Relaxed structures: Hf2Zr2S3Se5

Biaxial strain was applied to Hf2Zr2S3Se5 in the (0001) plane. Positive strain is tensile. The atoms and the rest of the lattice relaxed, so that the only stress is the imposed one.

Hf2Zr2S3Se5 (P3m1), +1% biaxial strain in the (0001) plane, relaxed in PBE+D3(BJ) (VASP):
{"group": "P3m1", "cell": {"a": 3.721, "c": 23.681}, "sites": [["Hf", "1a", 0, 0, 0.5037], ["Hf", "1a", 0, 0, 0.9974], ["S", "1b", "1/3", "2/3", 0.5616], ["S", "1c", "2/3", "1/3", 0.1863], ["S", "1c", "2/3", "1/3", 0.9395], ["Se", "1b", "1/3", "2/3", 0.0651], ["Se", "1b", "1/3", "2/3", 0.3139], ["Se", "1b", "1/3", "2/3", 0.8183], ["Se", "1c", "2/3", "1/3", 0.4359], ["Se", "1c", "2/3", "1/3", 0.6828], ["Zr", "1a", 0, 0, 0.2449], ["Zr", "1a", 0, 0, 0.7505]]}

Hf2Zr2S3Se5 (P3m1), +2% biaxial strain in the (0001) plane, relaxed in PBE+D3(BJ) (VASP):
{"group": "P3m1", "cell": {"a": 3.758, "c": 23.575}, "sites": [["Hf", "1a", 0, 0, 0.5038], ["Hf", "1a", 0, 0, 0.9973], ["S", "1b", "1/3", "2/3", 0.5611], ["S", "1c", "2/3", "1/3", 0.1868], ["S", "1c", "2/3", "1/3", 0.94], ["Se", "1b", "1/3", "2/3", 0.0648], ["Se", "1b", "1/3", "2/3", 0.3136], ["Se", "1b", "1/3", "2/3", 0.8179], ["Se", "1c", "2/3", "1/3", 0.4363], ["Se", "1c", "2/3", "1/3", 0.6831], ["Zr", "1a", 0, 0, 0.2449], ["Zr", "1a", 0, 0, 0.7505]]}

Hf2Zr2S3Se5 (P3m1), +3% biaxial strain in the (0001) plane, relaxed in PBE+D3(BJ) (VASP):
{"group": "P3m1", "cell": {"a": 3.795, "c": 23.464}, "sites": [["Hf", "1a", 0, 0, 0.5038], ["Hf", "1a", 0, 0, 0.9973], ["S", "1b", "1/3", "2/3", 0.5605], ["S", "1c", "2/3", "1/3", 0.1873], ["S", "1c", "2/3", "1/3", 0.9406], ["Se", "1b", "1/3", "2/3", 0.0644], ["Se", "1b", "1/3", "2/3", 0.3132], ["Se", "1b", "1/3", "2/3", 0.8175], ["Se", "1c", "2/3", "1/3", 0.4367], ["Se", "1c", "2/3", "1/3", 0.6835], ["Zr", "1a", 0, 0, 0.2448], ["Zr", "1a", 0, 0, 0.7505]]}

Hf2Zr2S3Se5 (P3m1), +3% biaxial strain in the (0001) plane, other dimensions held, relaxed in PBE+D3(BJ) (VASP):
{"group": "P3m1", "cell": {"a": 3.795, "c": 23.78}, "sites": [["Hf", "1a", 0, 0, 0.5037], ["Hf", "1a", 0, 0, 0.9974], ["S", "1b", "1/3", "2/3", 0.5598], ["S", "1c", "2/3", "1/3", 0.188], ["S", "1c", "2/3", "1/3", 0.9412], ["Se", "1b", "1/3", "2/3", 0.0637], ["Se", "1b", "1/3", "2/3", 0.3124], ["Se", "1b", "1/3", "2/3", 0.8168], ["Se", "1c", "2/3", "1/3", 0.4373], ["Se", "1c", "2/3", "1/3", 0.6843], ["Zr", "1a", 0, 0, 0.2449], ["Zr", "1a", 0, 0, 0.7505]]}
